Relaxed structures: Y2CoIn8

In Y2CoIn8, one Y atom in 6 was replaced by Er, Lu or Hf. All runs used one cell of 33 atoms, in which the atoms and the lattice relaxed.

Y2CoIn8 (Cmmm), relaxed in r2SCAN:
{"group": "Cmmm", "cell": {"a": 6.444, "b": 6.475, "c": 12.078}, "sites": [["Co", "2a", 0, 0, 0], ["In", "4f", 0.25, 0.25, 0.5], ["In", "4l", 0, 0.5, 0.3062], ["In", "8m", 0.25, 0.25, 0.1186], ["Y", "4k", 0, 0, 0.307]]}

Y2CoIn8 (Cmmm), relaxed in PBEsol:
{"group": "Cmmm", "cell": {"a": 6.384, "b": 6.412, "c": 11.969}, "sites": [["Co", "2a", 0, 0, 0], ["In", "4f", 0.25, 0.25, 0.5], ["In", "4l", 0, 0.5, 0.3073], ["In", "8m", 0.25, 0.25, 0.1193], ["Y", "4k", 0, 0, 0.3072]]}

Y2CoIn8 (Cmmm), relaxed in r2SCAN+rVV10+SOC:
{"group": "Cmmm", "cell": {"a": 6.409, "b": 6.437, "c": 12.007}, "sites": [["Co", "2a", 0, 0, 0], ["In", "4f", 0.25, 0.25, 0.5], ["In", "4l", 0, 0.5, 0.3062], ["In", "8m", 0.25, 0.25, 0.1188], ["Y", "4k", 0, 0, 0.3073]]}

Y2CoIn8 (Cmmm), relaxed in HSE06:
{"group": "Cmmm", "cell": {"a": 6.437, "b": 6.471, "c": 12.07}, "sites": [["Co", "2a", 0, 0, 0], ["In", "4f", 0.25, 0.25, 0.5], ["In", "4l", 0, 0.5, 0.3056], ["In", "8m", 0.25, 0.25, 0.1184], ["Y", "4k", 0, 0, 0.3071]]}

Y2CoIn8 (Cmmm), relaxed in HISS:
{"group": "Cmmm", "cell": {"a": 6.412, "b": 6.445, "c": 12.012}, "sites": [["Co", "2a", 0, 0, 0], ["In", "4f", 0.25, 0.25, 0.5], ["In", "4l", 0, 0.5, 0.3047], ["In", "8m", 0.25, 0.25, 0.1181], ["Y", "4k", 0, 0, 0.3072]]}

Lu substituting for Y in Y2CoIn8 (Cmmm), 1 in 6, relaxed in r2SCAN:
{"group": "Cmm2", "cell": {"a": 6.468, "b": 19.307, "c": 12.056}, "sites": [["Co", "2a", 0, 0, 0.9999], ["Co", "4e", 0, 0.3335, 0.001], ["In", "2b", 0, 0.5, 0.3065], ["In", "2b", 0, 0.5, 0.6935], ["In", "4c", 0.25, 0.25, 0.1188], ["In", "4c", 0.25, 0.25, 0.4999], ["In", "4c", 0.25, 0.25, 0.8814], ["In", "4e", 0, 0.1654, 0.3062], ["In", "4e", 0, 0.1667, 0.6938], ["In", "8f", 0.2487, 0.0827, 0.4983], ["In", "8f", 0.2494, 0.0829, 0.1198], ["In", "8f", 0.2498, 0.4165, 0.8818], ["Lu", "2a", 0, 0, 0.3063], ["Y", "2a", 0, 0, 0.6933], ["Y", "4e", 0, 0.3326, 0.3071], ["Y", "4e", 0, 0.3336, 0.6921]]}

Lu substituting for Y in Y2CoIn8 (Cmmm), 1 in 6, relaxed in PBEsol:
{"group": "Cmm2", "cell": {"a": 6.405, "b": 19.13, "c": 11.95}, "sites": [["Co", "2a", 0, 0, 0.9998], ["Co", "4e", 0, 0.3335, 0.0008], ["In", "2b", 0, 0.5, 0.3076], ["In", "2b", 0, 0.5, 0.6924], ["In", "4c", 0.25, 0.25, 0.1195], ["In", "4c", 0.25, 0.25, 0.4999], ["In", "4c", 0.25, 0.25, 0.8807], ["In", "4e", 0, 0.1655, 0.3073], ["In", "4e", 0, 0.1666, 0.6927], ["In", "8f", 0.2488, 0.0828, 0.4986], ["In", "8f", 0.2494, 0.0829, 0.1203], ["In", "8f", 0.2499, 0.4166, 0.881], ["Lu", "2a", 0, 0, 0.3067], ["Y", "2a", 0, 0, 0.6932], ["Y", "4e", 0, 0.3327, 0.3072], ["Y", "4e", 0, 0.3336, 0.6921]]}

Lu substituting for Y in Y2CoIn8 (Cmmm), 1 in 6, relaxed in HSE06:
{"group": "Cmm2", "cell": {"a": 6.465, "b": 19.293, "c": 12.057}, "sites": [["Co", "2a", 0, 0, 0.9999], ["Co", "4e", 0, 0.3335, 0.0006], ["In", "2b", 0, 0.5, 0.306], ["In", "2b", 0, 0.5, 0.6942], ["In", "4c", 0.25, 0.25, 0.1186], ["In", "4c", 0.25, 0.25, 0.5], ["In", "4c", 0.25, 0.25, 0.8816], ["In", "4e", 0, 0.1657, 0.3057], ["In", "4e", 0, 0.1666, 0.6944], ["In", "8f", 0.2491, 0.0829, 0.4988], ["In", "8f", 0.2496, 0.083, 0.1192], ["In", "8f", 0.2499, 0.4166, 0.8818], ["Lu", "2a", 0, 0, 0.3066], ["Y", "2a", 0, 0, 0.6931], ["Y", "4e", 0, 0.3328, 0.3072], ["Y", "4e", 0, 0.3335, 0.6923]]}

Lu substituting for Y in Y2CoIn8 (Cmmm), 1 in 6, relaxed in HISS:
{"group": "Cmm2", "cell": {"a": 6.437, "b": 19.215, "c": 11.997}, "sites": [["Co", "2a", 0, 0, 0.9999], ["Co", "4e", 0, 0.3335, 0.0007], ["In", "2b", 0, 0.5, 0.3052], ["In", "2b", 0, 0.5, 0.695], ["In", "4c", 0.25, 0.25, 0.1183], ["In", "4c", 0.25, 0.25, 0.5], ["In", "4c", 0.25, 0.25, 0.8819], ["In", "4e", 0, 0.1656, 0.3048], ["In", "4e", 0, 0.1666, 0.6952], ["In", "8f", 0.249, 0.0829, 0.4987], ["In", "8f", 0.2496, 0.083, 0.119], ["In", "8f", 0.2499, 0.4166, 0.8822], ["Lu", "2a", 0, 0, 0.3067], ["Y", "2a", 0, 0, 0.693], ["Y", "4e", 0, 0.3327, 0.3072], ["Y", "4e", 0, 0.3336, 0.6922]]}

Hf substituting for Y in Y2CoIn8 (Cmmm), 1 in 6, relaxed in r2SCAN:
{"group": "Cmm2", "cell": {"a": 6.445, "b": 19.28, "c": 12.006}, "sites": [["Co", "2a", 0, 0, 0.0006], ["Co", "4e", 0, 0.3342, 0.0031], ["Hf", "2a", 0, 0, 0.3056], ["In", "2b", 0, 0.5, 0.3071], ["In", "2b", 0, 0.5, 0.6922], ["In", "4c", 0.25, 0.25, 0.1191], ["In", "4c", 0.25, 0.25, 0.5002], ["In", "4c", 0.25, 0.25, 0.8815], ["In", "4e", 0, 0.1637, 0.3065], ["In", "4e", 0, 0.1667, 0.6942], ["In", "8f", 0.247, 0.0814, 0.4955], ["In", "8f", 0.2488, 0.082, 0.1216], ["In", "8f", 0.2494, 0.4165, 0.8821], ["Y", "2a", 0, 0, 0.6935], ["Y", "4e", 0, 0.3312, 0.3076], ["Y", "4e", 0, 0.3343, 0.6898]]}

Hf substituting for Y in Y2CoIn8 (Cmmm), 1 in 6, relaxed in PBEsol:
{"group": "Cmm2", "cell": {"a": 6.384, "b": 19.11, "c": 11.901}, "sites": [["Co", "2a", 0, 0, 0.0006], ["Co", "4e", 0, 0.3342, 0.0028], ["Hf", "2a", 0, 0, 0.3057], ["In", "2b", 0, 0.5, 0.3081], ["In", "2b", 0, 0.5, 0.6913], ["In", "4c", 0.25, 0.25, 0.1198], ["In", "4c", 0.25, 0.25, 0.5001], ["In", "4c", 0.25, 0.25, 0.8808], ["In", "4e", 0, 0.164, 0.3075], ["In", "4e", 0, 0.1666, 0.693], ["In", "8f", 0.2472, 0.0816, 0.496], ["In", "8f", 0.2489, 0.0821, 0.1221], ["In", "8f", 0.2495, 0.4165, 0.8813], ["Y", "2a", 0, 0, 0.6933], ["Y", "4e", 0, 0.3314, 0.3078], ["Y", "4e", 0, 0.3341, 0.69]]}

Hf substituting for Y in Y2CoIn8 (Cmmm), 1 in 6, relaxed in r2SCAN+rVV10+SOC:
{"group": "Cmm2", "cell": {"a": 6.406, "b": 19.172, "c": 11.937}, "sites": [["Co", "2a", 0, 0, 0.0006], ["Co", "4e", 0, 0.3342, 0.003], ["Hf", "2a", 0, 0, 0.3058], ["In", "2b", 0, 0.5, 0.3072], ["In", "2b", 0, 0.5, 0.6921], ["In", "4c", 0.25, 0.25, 0.1194], ["In", "4c", 0.25, 0.25, 0.5001], ["In", "4c", 0.25, 0.25, 0.8812], ["In", "4e", 0, 0.1638, 0.3065], ["In", "4e", 0, 0.1667, 0.694], ["In", "8f", 0.2471, 0.0815, 0.4957], ["In", "8f", 0.2488, 0.082, 0.1218], ["In", "8f", 0.2495, 0.4165, 0.8818], ["Y", "2a", 0, 0, 0.6933], ["Y", "4e", 0, 0.3314, 0.3078], ["Y", "4e", 0, 0.3342, 0.6898]]}

Hf substituting for Y in Y2CoIn8 (Cmmm), 1 in 6, relaxed in HSE06:
{"group": "Cmm2", "cell": {"a": 6.436, "b": 19.265, "c": 12.001}, "sites": [["Co", "2a", 0, 0, 0.9999], ["Co", "4e", 0, 0.3342, 0.0033], ["Hf", "2a", 0, 0, 0.3064], ["In", "2b", 0, 0.5, 0.3066], ["In", "2b", 0, 0.5, 0.6927], ["In", "4c", 0.25, 0.25, 0.1191], ["In", "4c", 0.25, 0.25, 0.5001], ["In", "4c", 0.25, 0.25, 0.8819], ["In", "4e", 0, 0.1638, 0.3058], ["In", "4e", 0, 0.1667, 0.695], ["In", "8f", 0.2472, 0.0816, 0.4958], ["In", "8f", 0.2488, 0.0819, 0.1211], ["In", "8f", 0.2492, 0.4165, 0.882], ["Y", "2a", 0, 0, 0.6934], ["Y", "4e", 0, 0.3313, 0.3077], ["Y", "4e", 0, 0.3342, 0.6897]]}

Hf substituting for Y in Y2CoIn8 (Cmmm), 1 in 6, relaxed in HISS:
{"group": "Cmm2", "cell": {"a": 6.407, "b": 19.184, "c": 11.946}, "sites": [["Co", "2a", 0, 0, 0.9999], ["Co", "4e", 0, 0.3342, 0.0033], ["Hf", "2a", 0, 0, 0.3063], ["In", "2b", 0, 0.5, 0.306], ["In", "2b", 0, 0.5, 0.6933], ["In", "4c", 0.25, 0.25, 0.1188], ["In", "4c", 0.25, 0.25, 0.5002], ["In", "4c", 0.25, 0.25, 0.8822], ["In", "4e", 0, 0.1638, 0.305], ["In", "4e", 0, 0.1667, 0.6958], ["In", "8f", 0.2473, 0.0815, 0.4957], ["In", "8f", 0.2489, 0.0819, 0.1208], ["In", "8f", 0.2491, 0.4165, 0.8824], ["Y", "2a", 0, 0, 0.6934], ["Y", "4e", 0, 0.3312, 0.3076], ["Y", "4e", 0, 0.3342, 0.6897]]}
